Relaxed structures: SnGe10Si

One point defect at a time was put into SnGe10Si: Ge vacancy (site 4 of 10); Ge vacancy (site 5 of 10); Si interstitial. The perfect cell has 36 atoms. Its lattice was held, and the atoms relaxed.

SnGe10Si (Cm), relaxed in r2SCAN:
{"group": "Cm", "cell": {"a": 15.056, "b": 4.035, "c": 9.655, "beta": 105.94}, "sites": [["Ge", "2a", 0.0777, 0.5, 0.085], ["Ge", "2a", 0.0918, 0, 0.2385], ["Ge", "2a", 0.1429, 0.5, 0.7119], ["Ge", "2a", 0.2435, 0, 0.4235], ["Ge", "2a", 0.2585, 0.5, 0.5768], ["Ge", "2a", 0.2943, 0, 0.0358], ["Ge", "2a", 0.3658, 0, 0.2948], ["Ge", "2a", 0.4049, 0.5, 0.7644], ["Ge", "2a", 0.4203, 0, 0.9152], ["Ge", "2a", 0.4632, 0.5, 0.3538], ["Si", "2a", 0.2024, 0.5, 0.9674], ["Sn", "2a", 0.0347, 0, 0.6329]]}

SnGe10Si (Cm), relaxed in PBEsol:
{"group": "Cm", "cell": {"a": 15.032, "b": 4.037, "c": 9.64, "beta": 105.95}, "sites": [["Ge", "2a", 0.0778, 0.5, 0.0851], ["Ge", "2a", 0.0919, 0, 0.2381], ["Ge", "2a", 0.1429, 0.5, 0.712], ["Ge", "2a", 0.2435, 0, 0.4235], ["Ge", "2a", 0.258, 0.5, 0.576], ["Ge", "2a", 0.2942, 0, 0.0364], ["Ge", "2a", 0.3662, 0, 0.2962], ["Ge", "2a", 0.4051, 0.5, 0.7643], ["Ge", "2a", 0.4199, 0, 0.9151], ["Ge", "2a", 0.463, 0.5, 0.3525], ["Si", "2a", 0.2026, 0.5, 0.9684], ["Sn", "2a", 0.0348, 0, 0.6323]]}

A neutral Ge vacancy (site 4 of 10) in SnGe10Si (Cm), 36-atom cell, relaxed in r2SCAN:
35
Lattice="-2.6527 0 9.2836 -7.5282 -6.0522 -0.0012 7.5282 -6.0522 0.0012" pbc="T T T"
Ge -3.193 -6.05 0.326
Ge 4.335 -4.037 0.328
Ge 4.326 -8.07 0.417
Ge 0.954 -10.07 0.808
Ge 0.954 -6.069 0.808
Ge 0.95 -2.017 0.799
Ge -6.785 -6.055 2.209
Ge 0.744 -4.033 2.21
Ge 0.804 -8.07 2.273
Ge -2.798 -10.1 2.739
Ge -2.798 -6.039 2.739
Ge -3.002 -2.017 2.883
Ge -1.477 -8.07 3.24
Ge 5.992 -6.097 3.273
Ge -1.536 -3.99 3.271
Ge -4.988 -6.018 3.937
Ge 2.54 -4.069 3.939
Ge 2.393 -6.168 5.27
Ge -5.135 -3.919 5.269
Ge -5.173 -8.07 5.37
Sn -1.144 -8.07 5.853
Sn -8.674 -6.037 5.861
Sn -1.146 -4.05 5.862
Ge 0.326 -10.081 6.587
Ge 0.326 -6.059 6.587
Ge 0.258 -2.017 6.61
Ge -3.441 -8.07 7.091
Ge 4.054 -6.061 7.08
Ge -3.474 -4.026 7.079
Ge -3.636 -10.077 8.494
Ge -3.636 -6.063 8.494
Ge -3.624 -2.017 8.515
Si -7.042 -8.07 8.983
Si 0.49 -6.067 8.983
Si -7.039 -4.02 8.981

A neutral Ge vacancy (site 4 of 10) in SnGe10Si (Cm), 36-atom cell, relaxed in PBEsol:
35
Lattice="-2.6497 0 9.2684 -7.516 -6.0555 -0.0001 7.516 -6.0555 0.0001" pbc="T T T"
Ge -3.184 -6.047 0.335
Ge 4.332 -4.046 0.335
Ge 4.351 -8.074 0.429
Ge 0.962 -10.06 0.82
Ge 0.962 -6.088 0.82
Ge 0.963 -2.018 0.803
Ge -6.774 -6.056 2.215
Ge 0.742 -4.036 2.216
Ge 0.891 -8.074 2.366
Ge -2.789 -10.104 2.764
Ge -2.789 -6.044 2.764
Ge -3.161 -2.019 2.944
Ge 5.963 -6.149 3.229
Ge -1.553 -3.944 3.228
Ge -1.448 -8.074 3.253
Ge -4.98 -5.976 3.964
Ge 2.536 -4.117 3.964
Ge 2.385 -6.372 5.149
Ge -5.131 -3.721 5.148
Ge -5.175 -8.074 5.35
Sn -8.675 -6.022 5.834
Sn -1.159 -4.071 5.834
Sn -1.141 -8.074 5.879
Ge 0.373 -10.102 6.56
Ge 0.373 -6.046 6.56
Ge 0.249 -2.019 6.591
Ge 4.018 -6.071 7.039
Ge -3.498 -4.022 7.039
Ge -3.448 -8.074 7.096
Ge -3.633 -10.098 8.482
Ge -3.633 -6.05 8.482
Ge -3.611 -2.018 8.494
Si -7.03 -8.074 8.979
Si 0.496 -6.079 8.969
Si -7.02 -4.013 8.969

A neutral Si interstitial in SnGe10Si (Cm), 36-atom cell, relaxed in r2SCAN:
37
Lattice="-2.6527 0 9.2836 -7.5282 -6.0522 -0.0012 7.5282 -6.0522 0.0012" pbc="T T T"
Ge -3.21 -6.047 0.236
Ge 4.318 -4.04 0.237
Ge 4.349 -8.07 0.293
Ge 0.951 -2.017 0.737
Ge 0.948 -10.149 0.76
Ge 0.948 -5.991 0.76
Ge 0.779 -8.07 2.139
Ge -6.785 -6.115 2.213
Ge 0.743 -3.972 2.214
Ge -2.827 -10.12 2.638
Ge -2.827 -6.019 2.638
Ge -2.803 -2.017 2.698
Ge -1.547 -8.07 3.014
Ge 6.019 -6.061 3.239
Ge -1.509 -4.026 3.238
Ge 2.554 -8.07 3.879
Ge -4.98 -6.063 3.888
Ge 2.548 -4.024 3.889
Ge -5.15 -8.07 5.299
Ge 2.376 -6.057 5.282
Ge -5.152 -4.03 5.28
Sn -1.146 -8.07 5.605
Sn -8.691 -6.072 5.821
Sn -1.163 -4.015 5.822
Ge 0.249 -10.081 6.499
Ge 0.249 -6.058 6.499
Ge 0.275 -2.017 6.559
Ge 4.066 -6.065 7.039
Ge -3.462 -4.022 7.038
Ge -3.389 -8.07 7.053
Ge -3.627 -10.108 8.44
Si -1.083 -8.07 8.443
Ge -3.627 -6.032 8.44
Ge -3.62 -2.017 8.434
Si -7.04 -8.07 8.938
Si 0.448 -6.091 8.892
Si -7.08 -3.996 8.891

A neutral Si interstitial in SnGe10Si (Cm), 36-atom cell, relaxed in PBEsol:
37
Lattice="-2.6497 0 9.2684 -7.516 -6.0555 -0.0001 7.516 -6.0555 0.0001" pbc="T T T"
Ge -3.205 -6.052 0.233
Ge 4.31 -4.041 0.233
Ge 4.317 -8.074 0.303
Ge 0.942 -2.019 0.726
Ge 0.952 -10.173 0.762
Ge 0.952 -5.975 0.762
Ge 0.798 -8.074 2.108
Ge -6.772 -6.132 2.213
Ge 0.744 -3.96 2.213
Ge -2.821 -10.131 2.635
Ge -2.821 -6.017 2.635
Ge -2.8 -2.019 2.704
Ge -1.536 -8.074 2.98
Ge 6.012 -6.067 3.236
Ge -1.504 -4.025 3.236
Ge 2.544 -8.074 3.87
Ge -4.967 -6.068 3.884
Ge 2.549 -4.025 3.884
Ge -5.131 -8.074 5.291
Ge 2.362 -6.06 5.269
Ge -5.154 -4.032 5.269
Sn -1.145 -8.074 5.573
Sn -8.681 -6.08 5.82
Sn -1.165 -4.012 5.82
Ge 0.238 -10.084 6.494
Ge 0.238 -6.064 6.494
Ge 0.284 -2.019 6.551
Ge -3.377 -8.074 7.046
Ge 4.049 -6.07 7.03
Ge -3.467 -4.023 7.03
Ge -3.617 -10.113 8.43
Si -1.071 -8.074 8.423
Ge -3.617 -6.035 8.43
Ge -3.637 -2.019 8.422
Si -7.033 -8.074 8.927
Si 0.449 -6.078 8.88
Si -7.067 -4.015 8.88
